Relaxed structures: TiTaSi4

In TiTaSi4, one Si atom in 24 (14-fold site) was replaced by Ni, Ga or Ge. All runs used one cell of 36 atoms, in which the atoms and the lattice relaxed.

Ni substituting for Si (14-fold site) in TiTaSi4 (F222), 1 in 24, relaxed in r2SCAN:
36
Lattice="0 -8.2584 0 -7.2172 0 4.3094 -7.1966 0 -4.2751" pbc="T T T"
Ta -7.189 -4.128 -4.254
Si -7.123 -6.939 -4.196
Si -8.271 -0.685 -2.154
Ni -6.001 -7.473 -2.132
Ti -8.441 -6.186 -2.121
Si -6.001 -5.106 -2.132
Si -8.4 -3.336 -2.121
Ti -6.001 -2.109 -2.132
Si -3.73 -0.685 -2.11
Si -4.878 -6.939 -0.068
Ta -11.989 -8.253 -0.026
Si -9.609 -6.942 0.023
Si -12.015 -5.494 0.032
Si -7.204 -5.494 0.014
Si -2.402 -5.473 0.006
Ta -9.609 -4.124 0.023
Ta -4.813 -4.128 -0.01
Si -12.005 -2.787 0.027
Si -7.213 -2.787 0.019
Si -2.402 -2.779 0.006
Si -14.389 -1.319 0.041
Si -9.609 -1.314 0.023
Si -4.83 -1.319 0.004
Ta -2.402 -0.005 0.006
Ta -7.229 -8.253 0.072
Si -3.619 -7.466 2.113
Si -3.626 -4.904 2.148
Ti -3.606 -2.058 2.147
Si -8.403 -7.466 2.208
Ti -10.777 -6.186 2.167
Ti -6.011 -6.209 2.16
Si -8.395 -4.904 2.173
Si -6.011 -3.371 2.16
Si -10.819 -3.336 2.166
Ti -8.415 -2.058 2.173
Si -6.011 -0.765 2.16

Ni substituting for Si (14-fold site) in TiTaSi4 (F222), 1 in 24, relaxed in PBEsol:
36
Lattice="0 -8.2096 0 -7.1939 0 4.3012 -7.175 0 -4.2697" pbc="T T T"
Si -7.104 -6.894 -4.19
Ta -7.167 -4.105 -4.25
Si -8.247 -0.67 -2.151
Ni -5.982 -7.433 -2.13
Ti -8.412 -6.148 -2.118
Si -5.982 -5.056 -2.13
Si -8.372 -3.329 -2.12
Ti -5.982 -2.093 -2.13
Si -3.718 -0.67 -2.109
Si -4.861 -6.894 -0.069
Ta -11.954 -8.203 -0.025
Si -9.579 -6.891 0.021
Si -11.975 -5.464 0.027
Si -7.184 -5.464 0.015
Si -2.395 -5.452 0.005
Ta -9.579 -4.099 0.021
Ta -4.798 -4.105 -0.009
Si -11.969 -2.761 0.025
Si -7.19 -2.761 0.017
Si -2.395 -2.756 0.005
Si -14.347 -1.325 0.036
Si -9.579 -1.313 0.021
Si -4.812 -1.325 0.006
Ta -2.395 -0.009 0.005
Ta -7.205 -8.203 0.067
Si -3.606 -7.436 2.11
Si -3.612 -4.862 2.143
Ti -3.595 -2.047 2.144
Si -8.378 -7.436 2.202
Ti -5.992 -6.172 2.156
Ti -10.747 -6.148 2.16
Si -8.371 -4.862 2.168
Si -5.992 -3.362 2.156
Si -10.787 -3.329 2.161
Ti -8.389 -2.047 2.167
Si -5.992 -0.751 2.156

Ga substituting for Si (14-fold site) in TiTaSi4 (F222), 1 in 24, relaxed in r2SCAN:
36
Lattice="0 -8.2956 0 -7.2146 0 4.2998 -7.2083 0 -4.2894" pbc="T T T"
Ta -7.209 -4.143 -4.286
Si -7.199 -1.326 -4.28
Si -3.622 -0.779 -2.152
Ga -6.008 -7.561 -2.143
Ti -8.44 -6.204 -2.146
Si -6.008 -4.918 -2.143
Si -8.416 -3.352 -2.139
Ti -6.008 -2.114 -2.143
Si -8.394 -0.779 -2.134
Si -9.615 -6.961 0.007
Si -4.803 -6.949 0.015
Si -12.021 -5.506 0.021
Si -7.209 -5.506 -0.007
Si -2.404 -5.475 0.002
Ta -9.615 -4.149 0.007
Ta -4.807 -4.143 0
Si -12.015 -2.816 0.005
Si -7.216 -2.816 0.009
Si -2.404 -2.805 0.002
Si -9.615 -1.334 0.007
Si -4.817 -1.326 -0.006
Ta -12 -0.009 -0.034
Ta -7.231 -0.009 0.048
Ta -2.404 -0.003 0.002
Si -3.602 -7.499 2.138
Ti -3.607 -2.069 2.147
Si -8.421 -7.499 2.165
Ti -10.791 -6.204 2.16
Ti -6.011 -6.223 2.152
Si -8.411 -4.94 2.151
Si -3.611 -4.94 2.152
Si -10.815 -3.352 2.153
Si -6.011 -3.361 2.152
Ti -8.416 -2.069 2.156
Si -6.011 -0.787 2.152
Si -7.219 -6.949 4.289

Ga substituting for Si (14-fold site) in TiTaSi4 (F222), 1 in 24, relaxed in PBEsol:
36
Lattice="0 -8.2442 0 -7.1937 0 4.2926 -7.1874 0 -4.2822" pbc="T T T"
Ta -7.188 -4.117 -4.279
Si -7.179 -1.328 -4.274
Ga -5.991 -7.52 -2.139
Ti -8.415 -6.166 -2.142
Si -5.991 -4.879 -2.139
Si -8.391 -3.345 -2.136
Ti -5.991 -2.1 -2.139
Si -8.372 -0.761 -2.131
Si -3.609 -0.761 -2.148
Si -9.587 -6.909 0.007
Si -4.79 -6.898 0.013
Si -11.986 -5.479 0.02
Si -7.189 -5.479 -0.006
Si -2.397 -5.451 0.002
Ta -9.587 -4.124 0.007
Ta -4.793 -4.117 0
Si -11.98 -2.789 0.005
Si -7.195 -2.789 0.009
Si -2.397 -2.778 0.002
Si -9.587 -1.335 0.007
Si -4.802 -1.328 -0.005
Ta -11.966 -0.009 -0.032
Ta -7.209 -0.009 0.045
Ta -2.397 -0.003 0.002
Si -3.592 -7.467 2.135
Ti -5.994 -6.184 2.148
Si -8.386 -4.895 2.148
Si -3.601 -4.895 2.148
Si -5.994 -3.355 2.148
Si -10.783 -3.345 2.149
Ti -3.596 -2.057 2.144
Si -5.994 -0.769 2.148
Si -8.395 -7.467 2.161
Ti -10.76 -6.166 2.156
Ti -8.391 -2.057 2.152
Si -7.197 -6.898 4.283

Ge substituting for Si (14-fold site) in TiTaSi4 (F222), 1 in 24, relaxed in r2SCAN:
36
Lattice="0 -8.3121 0 -7.2011 0 4.2922 -7.2004 0 -4.2909" pbc="T T T"
Si -10.792 -7.514 -2.141
Ge -6 -7.532 -2.145
Ti -8.412 -6.224 -2.147
Si -10.802 -4.955 -2.143
Si -6 -4.913 -2.145
Si -8.403 -3.359 -2.145
Ti -6 -2.086 -2.145
Si -8.416 -0.815 -2.14
Si -9.601 -6.976 0.001
Si -4.776 -6.967 0.03
Si -11.999 -5.49 0.001
Si -7.203 -5.49 0.001
Si -2.4 -5.483 0
Ta -9.601 -4.157 0.001
Ta -4.799 -4.156 0.001
Ta -0.001 -4.156 0
Si -12.001 -2.824 0
Si -7.201 -2.824 0.001
Si -2.4 -2.82 0
Si -9.601 -1.337 0.001
Si -4.801 -1.334 0.001
Si 0 -1.334 0
Ta -11.992 -0.007 -0.014
Ta -7.21 -0.007 0.016
Ta -2.4 0 0
Si -8.41 -7.514 2.143
Ti -10.79 -6.224 2.149
Ti -6.001 -6.234 2.146
Si -8.4 -4.955 2.145
Si -10.799 -3.359 2.147
Si -6.001 -3.359 2.146
Ti -8.401 -2.079 2.146
Ti -3.601 -2.079 2.146
Si -10.786 -0.815 2.141
Si -6.001 -0.802 2.146
Si -7.225 -6.967 4.263

Ge substituting for Si (14-fold site) in TiTaSi4 (F222), 1 in 24, relaxed in PBEsol:
36
Lattice="0 -8.2539 0 -7.181 0 4.2868 -7.1798 0 -4.2847" pbc="T T T"
Si -10.762 -7.478 -2.138
Ge -5.983 -7.492 -2.142
Ti -8.387 -6.182 -2.144
Si -10.771 -4.904 -2.139
Si -5.983 -4.866 -2.142
Si -8.38 -3.351 -2.142
Ti -5.983 -2.072 -2.142
Si -8.392 -0.793 -2.136
Si -9.574 -6.916 0.001
Si -4.765 -6.908 0.029
Si -11.966 -5.464 0.002
Si -7.182 -5.464 0.001
Si -2.393 -5.455 0
Ta -9.574 -4.128 0.001
Ta -4.786 -4.127 0.001
Ta -0.001 -4.127 0
Si -11.967 -2.793 0.001
Si -7.181 -2.793 0.002
Si -2.393 -2.789 0
Si -9.574 -1.339 0.001
Si -4.787 -1.335 0.001
Si 0 -1.335 0
Ta -11.958 -0.007 -0.013
Ta -7.189 -0.007 0.016
Ta -2.393 0 0
Si -8.386 -7.478 2.141
Ti -10.761 -6.182 2.146
Ti -5.984 -6.19 2.144
Si -8.376 -4.904 2.142
Si -10.768 -3.351 2.144
Si -5.984 -3.351 2.144
Ti -8.377 -2.064 2.144
Ti -3.591 -2.064 2.144
Si -10.756 -0.793 2.139
Si -5.984 -0.78 2.144
Si -7.203 -6.908 4.259
